Relaxed structures: HfMnPd14

One point defect at a time was put into HfMnPd14: Pd vacancy (site 1 of 5); Hf-on-Pd antisite (site 2 of 5). The perfect cell has 32 atoms. Its lattice was held, and the atoms relaxed.

HfMnPd14 (P4/mmm), spin-polarized, relaxed in PBEsol:
{"group": "P4/mmm", "cell": {"a": 5.505, "c": 7.794}, "sites": [["Hf", "1a", 0, 0, 0], ["Mn", "1c", 0.5, 0.5, 0], ["Pd", "1b", 0, 0, 0.5], ["Pd", "1d", 0.5, 0.5, 0.5], ["Pd", "2e", 0, 0.5, 0.5], ["Pd", "2f", 0, 0.5, 0], ["Pd", "8r", 0.251, 0.251, 0.2476]]}

A neutral Pd vacancy (site 1 of 5) in HfMnPd14 (P4/mmm), 32-atom cell, spin-polarized, relaxed in PBEsol:
{"group": "I4/mmm", "cell": {"a": 7.785, "c": 15.588}, "sites": [["Hf", "4e", 0, 0, 0.2503], ["Mn", "4d", 0, 0.5, 0.25], ["Pd", "2b", 0, 0, 0.5], ["Pd", "4c", 0, 0.5, 0], ["Pd", "8f", 0.25, 0.25, 0.25], ["Pd", "8h", 0.2475, 0.2475, 0], ["Pd", "16n", 0, 0.2487, 0.1248], ["Pd", "16n", 0, 0.2518, 0.3744]]}

A neutral Hf-on-Pd antisite (site 2 of 5) in HfMnPd14 (P4/mmm), 32-atom cell, spin-polarized, relaxed in PBEsol:
{"group": "I4/mmm", "cell": {"a": 7.785, "c": 15.588}, "sites": [["Hf", "2b", 0, 0, 0.5], ["Hf", "4d", 0, 0.5, 0.25], ["Mn", "4e", 0, 0, 0.2498], ["Pd", "2a", 0, 0, 0], ["Pd", "4c", 0, 0.5, 0], ["Pd", "8f", 0.25, 0.25, 0.25], ["Pd", "8h", 0.2499, 0.2499, 0], ["Pd", "16n", 0, 0.2489, 0.1264], ["Pd", "16n", 0, 0.249, 0.3743]]}
